Relaxed structures: HfTa2C3

In HfTa2C3, one C atom in 12 (next to 3 Hf and 3 Ta) was replaced by B or N. All runs used one cell of 24 atoms, in which the atoms and the lattice relaxed.

B substituting for C (next to 3 Hf and 3 Ta) in HfTa2C3 (P-3m1), 1 in 12, relaxed in PBEsol (VASP):
{"group": "P3m1", "cell": {"a": 6.368, "c": 7.805}, "sites": [["B", "1a", 0, 0, 0.8251], ["C", "1b", "1/3", "2/3", 0.499], ["C", "1c", "2/3", "1/3", 0.1755], ["C", "3d", 0.167, 0.334, 0.1748], ["C", "3d", 0.3339, 0.1669, 0.4995], ["C", "3d", 0.5001, 0.0003, 0.8257], ["Hf", "1b", "1/3", "2/3", 0.9992], ["Hf", "3d", 0.3361, 0.168, 0.0015], ["Ta", "1a", 0, 0, 0.3388], ["Ta", "1c", "2/3", "1/3", 0.6618], ["Ta", "3d", 0.1676, 0.3352, 0.6609], ["Ta", "3d", 0.5001, 0.0003, 0.3377]]}

N substituting for C (next to 3 Hf and 3 Ta) in HfTa2C3 (P-3m1), 1 in 12, relaxed in PBEsol (VASP):
{"group": "P3m1", "cell": {"a": 6.351, "c": 7.756}, "sites": [["C", "1b", "1/3", "2/3", 0.4996], ["C", "1c", "2/3", "1/3", 0.1731], ["C", "3d", 0, 0.5, 0.8264], ["C", "3d", 0.1661, 0.3321, 0.1731], ["C", "3d", 0.3326, 0.1663, 0.5009], ["Hf", "1b", "1/3", "2/3", 0.0002], ["Hf", "3d", 0.3343, 0.1671, 0.0007], ["N", "1a", 0, 0, 0.8273], ["Ta", "1a", 0, 0, 0.3381], ["Ta", "1c", "2/3", "1/3", 0.6624], ["Ta", "3d", 0.0013, 0.5007, 0.3381], ["Ta", "3d", 0.1697, 0.3394, 0.6606]]}
